Relaxed structures: Ge2Al2Te5

In Ge2Al2Te5, every Te atom was replaced by S or Se. Each began in the structure of Ge2Al2Te5, and the atoms and the lattice relaxed within its symmetry.

Ge2Al2Se5 (P-3m1), relaxed in rVV10:
{"group": "P-3m1", "cell": {"a": 3.858, "c": 15.978}, "sites": [["Al", "2c", 0, 0, 0.3264], ["Ge", "2d", "1/3", "2/3", 0.8922], ["Se", "1a", 0, 0, 0], ["Se", "2d", "1/3", "2/3", 0.218], ["Se", "2d", "1/3", "2/3", 0.5989]]}
